Relaxed structures: W2RuNi

The outermost plane of Ni on both faces of a (100) film of W2RuNi was replaced by Co, Rh or Ir. The film has 16 atoms in its cell. They relaxed, at the in-plane lattice that an earlier step gave it.

A (100) film of W2RuNi, about 8 Å thick ({110} on the underlying tetragonal axes), relaxed in PBEsol:
16
Lattice="7.5871 0 0 0 3.8071 0 0 0 18.7107" pbc="T T F"
W 1.861 0 6.592
W 5.726 0 6.592
Ru 0 1.904 6.559
Ni 3.794 1.904 6.657
Ni 0 0 8.424
Ru 3.794 0 8.375
W 1.868 1.904 8.363
W 5.719 1.904 8.363
W 1.926 0 10.347
W 5.661 0 10.347
Ru 0 1.904 10.336
Ni 3.794 1.904 10.287
Ni 0 0 12.054
W 1.932 1.904 12.118
W 5.655 1.904 12.118
Ru 3.794 0 12.151

A (100) film of W2RuNi, about 8 Å thick ({110} on the underlying tetragonal axes), relaxed in r2SCAN:
16
Lattice="7.5871 0 0 0 3.8071 0 0 0 18.7107" pbc="T T F"
Ru 0 1.904 6.535
W 1.876 0 6.566
W 5.712 0 6.566
Ni 3.794 1.904 6.634
Ni 0 0 8.411
Ru 3.794 0 8.378
W 1.867 1.904 8.353
W 5.72 1.904 8.353
Ru 0 1.904 10.333
Ni 3.794 1.904 10.3
W 1.926 0 10.358
W 5.661 0 10.358
Ni 0 0 12.077
W 1.918 1.904 12.145
W 5.669 1.904 12.145
Ru 3.794 0 12.176

A (100) film of W2RuNi, about 8 Å thick ({110} on the underlying tetragonal axes), with Co for the outermost Ni, relaxed in PBEsol:
16
Lattice="7.5871 0 0 0 3.8071 0 0 0 18.5912" pbc="T T F"
W 1.959 0 6.514
W 5.628 0 6.514
Ru 0 1.904 6.489
Co 3.794 1.904 6.611
Ni 0 0 8.329
W 1.863 1.904 8.294
W 5.724 1.904 8.294
Ru 3.794 0 8.357
Ru 0 1.904 10.234
W 1.931 0 10.298
W 5.656 0 10.298
Ni 3.794 1.904 10.262
Co 0 0 11.98
Ru 3.794 0 12.102
W 1.835 1.904 12.078
W 5.753 1.904 12.078

A (100) film of W2RuNi, about 8 Å thick ({110} on the underlying tetragonal axes), with Co for the outermost Ni, relaxed in r2SCAN:
16
Lattice="7.5871 0 0 0 3.8071 0 0 0 18.5912" pbc="T T F"
W 1.989 0 6.484
W 5.598 0 6.484
Ru 0 1.904 6.46
Co 3.794 1.904 6.586
Ni 0 0 8.316
W 1.86 1.904 8.28
W 5.727 1.904 8.28
Ru 3.794 0 8.365
Ru 0 1.904 10.227
W 1.934 0 10.312
W 5.653 0 10.312
Ni 3.794 1.904 10.275
Co 0 0 12.005
Ru 3.794 0 12.131
W 1.805 1.904 12.107
W 5.783 1.904 12.107

A (100) film of W2RuNi, about 8 Å thick ({110} on the underlying tetragonal axes), with Rh for the outermost Ni, relaxed in PBEsol:
16
Lattice="7.5871 0 0 0 3.8071 0 0 0 18.5912" pbc="T T F"
Rh 3.794 1.904 6.423
W 1.822 0 6.515
W 5.765 0 6.515
Ru 0 1.904 6.498
Ru 3.794 0 8.307
W 1.853 1.904 8.31
W 5.735 1.904 8.31
Ni 0 0 8.388
Ni 3.794 1.904 10.204
W 1.941 0 10.281
W 5.646 0 10.281
Ru 0 1.904 10.284
Ru 3.794 0 12.093
W 1.972 1.904 12.076
W 5.615 1.904 12.076
Rh 0 0 12.168

A (100) film of W2RuNi, about 8 Å thick ({110} on the underlying tetragonal axes), with Rh for the outermost Ni, relaxed in r2SCAN:
16
Lattice="7.5871 0 0 0 3.8071 0 0 0 18.5912" pbc="T T F"
Rh 3.794 1.904 6.388
W 1.824 0 6.492
W 5.764 0 6.492
Ru 0 1.904 6.477
Ru 3.794 0 8.302
W 1.851 1.904 8.301
W 5.736 1.904 8.301
Ni 0 0 8.383
Ni 3.794 1.904 10.208
W 1.942 0 10.29
W 5.645 0 10.29
Ru 0 1.904 10.289
Ru 3.794 0 12.114
W 1.97 1.904 12.099
W 5.617 1.904 12.099
Rh 0 0 12.203

A (100) film of W2RuNi, about 8 Å thick ({110} on the underlying tetragonal axes), with Ir for the outermost Ni, relaxed in PBEsol:
16
Lattice="7.5871 0 0 0 3.8071 0 0 0 18.5912" pbc="T T F"
W 1.856 0 6.481
W 5.732 0 6.481
Ru 0 1.904 6.479
Ir 3.794 1.904 6.452
Ru 3.794 0 8.337
W 1.84 1.904 8.307
W 5.747 1.904 8.307
Ni 0 0 8.364
Ni 3.794 1.904 10.227
W 1.953 0 10.284
W 5.634 0 10.284
Ru 0 1.904 10.255
Ir 0 0 12.139
Ru 3.794 0 12.112
W 1.938 1.904 12.11
W 5.649 1.904 12.11

A (100) film of W2RuNi, about 8 Å thick ({110} on the underlying tetragonal axes), with Ir for the outermost Ni, relaxed in r2SCAN:
16
Lattice="7.5871 0 0 0 3.8071 0 0 0 18.5912" pbc="T T F"
Ir 3.794 1.904 6.423
W 1.861 0 6.458
W 5.726 0 6.458
Ru 0 1.904 6.453
Ru 3.794 0 8.334
W 1.839 1.904 8.298
W 5.749 1.904 8.298
Ni 0 0 8.358
Ni 3.794 1.904 10.233
W 1.955 0 10.293
W 5.632 0 10.293
Ru 0 1.904 10.257
Ru 3.794 0 12.138
W 1.932 1.904 12.133
W 5.655 1.904 12.133
Ir 0 0 12.168
